Computed properties of InGa4AlSb6 (R3)

This crystal was built from InGa4AlP6 (R3; itself made from GaP by substitution) by replacing P by Sb.

How was it computed?
Structure relaxed by PBEsol in a DFT program. Relaxed separately: the machine-learned potential PET-OMat-S+D3(BJ) and r2SCAN+D4.

Computing times, on virtual CPUs of a shared Intel Xeon (Granite Rapids) server
Method | k-points | One run
PBEsol | 4×4×4 | 2.3 min on 1 CPU
r2SCAN+D4 | 4×4×4 | 97 s on 1 CPU
PET-OMat-S+D3(BJ) | n/a | under 1 s on 1 CPU
One run is the wall time to compute the 12-atom cell from scratch, at fixed geometry with those k-points, plus any analysis of its bands, orbitals and charges, which differs between methods.

What does the calculation predict?
Method | Band gap (eV) | Formation energy (eV/atom) | Volume per atom (Å³) | Bulk modulus (GPa)
PBEsol | 0.00 | −0.096 | 29.58 | n/a
PET-OMat-S+D3(BJ) | n/a | −0.062 | 29.87 | 48
r2SCAN+D4 | 0.28 | −0.200 | 29.55 | n/a

It has no band gap in PBEsol.

What is known of its stability?
At 0 K, PET-OMat-S+D3(BJ) finds no imaginary vibration at the zone centre.

Where are the atoms?
The crystal is trigonal (R3). Its primitive cell in extended XYZ format, in Å:
12
Lattice="0 4.3599 -7.1877 3.7758 -2.18 -7.1877 -3.7758 -2.18 -7.1877" pbc="T T T"
Al 0 0 -10.738
Sb 0 0 -20.696
Sb -1.34 2.102 -9.841
Sb 0 0 -6.391
Sb -1.15 -2.211 -9.841
Sb 0 0 -13.423
Sb 2.49 0.109 -9.841
Ga 0 0 -18.02
Ga 2.486 0.002 -14.374
Ga -1.245 2.152 -14.374
Ga -1.241 -2.154 -14.374
In 0 0 -3.596

Al has 4 Sb at 2.65 to 2.69 Å; In has 4 Sb at 2.79 to 2.80 Å; Ga has 4 Sb at 2.63 to 2.68 Å.